Relaxed structures: SnSi2Ge3

One point defect at a time was put into SnSi2Ge3: Si vacancy (site 2 of 2); Ge vacancy (next to 4 Si); Sn interstitial. The perfect cell has 24 atoms. Its lattice was held, and the atoms relaxed.

SnSi2Ge3 (P3m1), relaxed in PBEsol (our DFT code):
{"group": "P3m1", "cell": {"a": 4.048, "c": 9.958}, "sites": [["Ge", "1a", 0, 0, 0.0833], ["Ge", "1b", "1/3", "2/3", 0.7687], ["Ge", "1c", "2/3", "1/3", 0.3999], ["Si", "1a", 0, 0, 0.3251], ["Si", "1b", "1/3", "2/3", 0.008], ["Sn", "1c", "2/3", "1/3", 0.6651]]}

A neutral Si vacancy (site 2 of 2) in SnSi2Ge3 (P3m1), 24-atom cell, relaxed in PBEsol (our DFT code):
{"group": "P3m1", "cell": {"a": 8.097, "c": 9.958}, "sites": [["Ge", "1a", 0, 0, 0.7622], ["Ge", "1b", "1/3", "2/3", 0.1311], ["Ge", "1c", "2/3", "1/3", 0.4017], ["Ge", "3d", 0.0098, 0.5049, 0.775], ["Ge", "3d", 0.1751, 0.3503, 0.3817], ["Ge", "3d", 0.3356, 0.1678, 0.0827], ["Si", "1a", 0, 0, 0.0057], ["Si", "3d", 0.0098, 0.5049, 0.0177], ["Si", "3d", 0.3319, 0.166, 0.3255], ["Sn", "1c", "2/3", "1/3", 0.6745], ["Sn", "3d", 0.1687, 0.3374, 0.6507]]}

A neutral Si vacancy (site 2 of 2) in SnSi2Ge3 (P3m1), 24-atom cell, relaxed in PBE (CP2K):
{"group": "P3m1", "cell": {"a": 8.228, "c": 10.116}, "sites": [["Ge", "1a", 0, 0, 0.1205], ["Ge", "1b", "1/3", "2/3", 0.4005], ["Ge", "1c", "2/3", "1/3", 0.7659], ["Ge", "3d", 0.0025, 0.5012, 0.0824], ["Ge", "3d", 0.163, 0.326, 0.7737], ["Ge", "3d", 0.3245, 0.1622, 0.3859], ["Si", "1c", "2/3", "1/3", 0.0072], ["Si", "3d", 0.1627, 0.3253, 0.0151], ["Si", "3d", 0.5003, 0.0006, 0.3238], ["Sn", "1b", "1/3", "2/3", 0.6727], ["Sn", "3d", 0.3311, 0.1655, 0.6552]]}

A neutral Ge vacancy (next to 4 Si) in SnSi2Ge3 (P3m1), 24-atom cell, relaxed in PBEsol (our DFT code):
{"group": "P3m1", "cell": {"a": 8.097, "c": 9.958}, "sites": [["Ge", "1a", 0, 0, 0.7716], ["Ge", "1c", "2/3", "1/3", 0.4131], ["Ge", "3d", 0.0107, 0.5053, 0.7865], ["Ge", "3d", 0.1767, 0.3534, 0.3903], ["Ge", "3d", 0.3351, 0.1676, 0.0942], ["Si", "1a", 0, 0, 0.016], ["Si", "1b", "1/3", "2/3", 0.1357], ["Si", "3d", 0.0135, 0.5068, 0.0298], ["Si", "3d", 0.3316, 0.1658, 0.337], ["Sn", "1c", "2/3", "1/3", 0.6867], ["Sn", "3d", 0.1692, 0.3384, 0.6601]]}

A neutral Ge vacancy (next to 4 Si) in SnSi2Ge3 (P3m1), 24-atom cell, relaxed in PBE (CP2K):
{"group": "P3m1", "cell": {"a": 8.228, "c": 10.116}, "sites": [["Ge", "1b", "1/3", "2/3", 0.4116], ["Ge", "1c", "2/3", "1/3", 0.7765], ["Ge", "3d", 0.0014, 0.5007, 0.0946], ["Ge", "3d", 0.1627, 0.3255, 0.7845], ["Ge", "3d", 0.3213, 0.1606, 0.3959], ["Si", "1a", 0, 0, 0.118], ["Si", "1c", "2/3", "1/3", 0.0182], ["Si", "3d", 0.1608, 0.3215, 0.0264], ["Si", "3d", 0.5006, 0.0011, 0.3359], ["Sn", "1b", "1/3", "2/3", 0.6842], ["Sn", "3d", 0.3309, 0.1655, 0.6654]]}

A neutral Sn interstitial in SnSi2Ge3 (P3m1), 24-atom cell, relaxed in PBEsol (our DFT code):
25
Lattice="8.0966 0 0 -4.0483 7.0119 0 0 0 9.9577" pbc="T T T"
Si 5.928 3.482 0.104
Si 1.767 3.554 0.113
Si 3.822 0.134 0.204
Si 3.746 7 0.226
Ge 3.844 4.615 0.793
Ge 1.748 1.236 0.893
Ge -0.215 4.764 0.864
Ge 5.846 1.227 1.095
Si 3.897 4.666 3.148
Si 1.778 1.272 3.285
Si -0.171 4.773 3.278
Si 5.92 1.231 3.474
Ge 3.842 2.384 4.007
Ge -2.256 5.945 3.995
Ge -0.171 2.457 4.148
Ge 1.941 5.87 4.083
Ge 3.975 5.808 5.904
Sn -0.231 5.181 6.253
Sn 3.952 2.945 6.591
Sn 0.414 1.727 6.714
Ge -1.738 3.213 7.681
Ge 1.803 4.004 7.727
Ge 3.761 0.516 7.754
Sn 2.329 6.812 7.896
Sn -2.561 5.972 8.235

A neutral Sn interstitial in SnSi2Ge3 (P3m1), 24-atom cell, relaxed in PBE (CP2K):
25
Lattice="8.2282 0 0 -4.1141 7.1258 0 0 0 10.1161" pbc="T T T"
Si 1.802 3.618 0.133
Si 6.028 3.559 0.117
Si 3.889 0.144 0.237
Si 3.82 7.112 0.235
Ge 3.909 4.697 0.811
Ge 1.786 1.267 0.924
Ge -0.212 4.845 0.9
Ge 5.953 1.26 1.095
Si 3.956 4.724 3.182
Si 1.813 1.281 3.335
Si -0.178 4.836 3.341
Si 6.016 1.248 3.495
Ge -2.307 6.03 4.029
Ge 3.909 2.412 4.068
Ge 1.979 5.965 4.097
Ge -0.174 2.471 4.191
Ge 4.032 5.856 5.98
Sn -0.215 5.284 6.362
Sn 4.001 2.974 6.7
Sn 0.338 1.778 6.825
Ge -1.807 3.328 7.821
Ge 3.87 0.528 7.922
Ge 1.818 4.02 7.873
Sn 2.392 6.882 8.028
Sn -2.59 6.144 8.332
